Relaxed structures: Ir8Co

Films of Ir8Co were cut with (100) or (110) faces. Each has the bulk's composition, and bare surfaces. Indices refer to the conventional cell of the ordered crystal (I4/mmm). On the cubic axes of the simpler crystal in which Co and Ir aren't told apart, (100) is of the type {110} and (110) is of the type {100}. The in-plane lattice was held at the bulk's, and all atoms relaxed.

The (100) surface of Ir8Co (I4/mmm), 8.0 Å film, spin-polarized, relaxed in r2SCAN:
18
Lattice="8.0779 0 0 0 3.8088 0 0 0 19.7311" pbc="T T F"
Ir 0 0 6.574
Ir 2.766 0 6.644
Ir 5.312 0 6.644
Ir 1.355 1.904 7.79
Ir 6.723 1.904 7.79
Co 4.039 1.904 7.871
Ir 0 0 9.181
Ir 2.688 0 9.203
Ir 5.389 0 9.203
Ir 1.35 1.904 10.528
Ir 4.039 1.904 10.55
Ir 6.727 1.904 10.528
Co 0 0 11.86
Ir 2.684 0 11.941
Ir 5.394 0 11.941
Ir 1.273 1.904 13.087
Ir 6.805 1.904 13.087
Ir 4.039 1.904 13.157

The (110) surface of Ir8Co (I4/mmm), 11.4 Å film, relaxed in r2SCAN:
18
Lattice="3.8088 0 0 -1.9044 5.7119 0 0 0 22.4689" pbc="T T F"
Ir 0 0 6.615
Ir 1.904 1.848 6.568
Ir 0 3.864 6.568
Co 1.904 0 8.396
Ir 0 1.909 8.36
Ir 1.904 3.803 8.36
Ir 0 0 10.258
Ir 1.904 1.895 10.266
Ir 0 3.817 10.266
Ir 1.904 0 12.211
Ir 0 1.895 12.203
Ir 1.904 3.817 12.203
Co 0 0 14.073
Ir 1.904 1.909 14.109
Ir 0 3.803 14.109
Ir 1.904 0 15.854
Ir 0 1.848 15.901
Ir 1.904 3.864 15.901

The (110) surface of Ir8Co (I4/mmm), 11.4 Å film, relaxed in PBEsol:
18
Lattice="3.7947 0 0 -1.8973 5.6914 0 0 0 22.4689" pbc="T T F"
Ir 0 0 6.625
Ir 1.897 1.846 6.579
Ir 0 3.845 6.579
Co 1.897 0 8.399
Ir 0 1.898 8.371
Ir 1.897 3.794 8.371
Ir 0 0 10.264
Ir 1.897 1.89 10.27
Ir 0 3.802 10.27
Ir 1.897 0 12.205
Ir 0 1.89 12.199
Ir 1.897 3.802 12.199
Co 0 0 14.07
Ir 1.897 1.898 14.098
Ir 0 3.794 14.098
Ir 1.897 0 15.844
Ir 0 1.846 15.89
Ir 1.897 3.845 15.89
